Relaxed structures: InGaO3

Biaxial strain was applied to InGaO3 in the (0001) plane. Positive strain is tensile. The atoms and the rest of the lattice relaxed, so that the only stress is the imposed one.

InGaO3 (R-3), -2.4% biaxial strain in the (0001) plane, relaxed in PBEsol (VASP):
{"group": "R-3", "cell": {"a": 5.116, "c": 14.427}, "sites": [["Ga", "6c", 0, 0, 0.3488], ["In", "6c", 0, 0, 0.1393], ["O", "18f", 0.0219, 0.3807, 0.9217]]}

InGaO3 (R-3), -1.2% biaxial strain in the (0001) plane, relaxed in PBEsol (VASP):
{"group": "R-3", "cell": {"a": 5.179, "c": 14.269}, "sites": [["Ga", "6c", 0, 0, 0.3498], ["In", "6c", 0, 0, 0.1385], ["O", "18f", 0.0226, 0.6419, 0.9216]]}

InGaO3 (R-3), +1.2% biaxial strain in the (0001) plane, relaxed in PBEsol (VASP):
{"group": "R-3", "cell": {"a": 5.305, "c": 13.969}, "sites": [["Ga", "6c", 0, 0, 0.3517], ["In", "6c", 0, 0, 0.1372], ["O", "18f", 0.0232, 0.7135, 0.2548]]}

InGaO3 (R-3), +2.4% biaxial strain in the (0001) plane, relaxed in PBEsol (VASP):
{"group": "R-3", "cell": {"a": 5.368, "c": 13.828}, "sites": [["Ga", "6c", 0, 0, 0.3526], ["In", "6c", 0, 0, 0.1366], ["O", "18f", 0.0224, 0.3093, 0.2547]]}

InGaO3 (R-3), +2.4% biaxial strain in the (0001) plane, other dimensions held, relaxed in PBEsol (VASP):
{"group": "R-3", "cell": {"a": 5.368, "c": 14.116}, "sites": [["Ga", "6c", 0, 0, 0.3516], ["In", "6c", 0, 0, 0.1376], ["O", "18f", 0.0223, 0.3094, 0.255]]}
